Hexagonal MoCrS4 from first principles

MoCrS4 was modelled from MoCrTe4 (P-6m2; itself made from MoTe2 by substitution) by replacing Te by S.

rev-vdW-DF2: plane-wave DFT (VASP), gave the structure

Computing times, on virtual CPUs of a shared server
Method | k-points | One run
rev-vdW-DF2 (VASP) | 9×9×2 | not given
r2SCAN (GPAW) | 9×9×2 | 3.3 min on 2 CPUs
One run is the wall time to compute the 6-atom cell from scratch, at fixed geometry with those k-points, plus any analysis of its bands, orbitals and charges, which differs between methods.

The properties listed below are for a state with no moment on Cr. The formation energy's elemental references include the S8 molecule.

Band gap (eV): rev-vdW-DF2 gives 0.23
Formation energy (eV/atom): rev-vdW-DF2 gives −0.923
Volume per atom (Å³): rev-vdW-DF2 gives 16.96
Bulk modulus (GPa): rev-vdW-DF2 gives 56
Shear modulus (GPa): rev-vdW-DF2 gives 39
Highest TO phonon at Γ (cm⁻¹): rev-vdW-DF2 gives 490

At 0 K, rev-vdW-DF2 finds no imaginary vibration at the zone centre.

The crystal is hexagonal (P-6m2). Its primitive cell in JSON:
{"lattice_angstrom": [[3.1045, 0.0, 0.0], [-1.5522, 2.6885, 0.0], [0.0, 0.0, 12.1885]], "species": ["Cr", "Mo", "S", "S", "S", "S"], "fractional": [[0.3333, 0.6667, 0.5], [0.0, 0.0, 0.0], [0.0, 0.0, 0.6189], [0.3333, 0.6667, 0.1305], [0.3333, 0.6667, 0.8695], [0.0, 0.0, 0.3811]]}

Cr has 6 S at 2.30 Å; Mo has 6 S at 2.40 Å.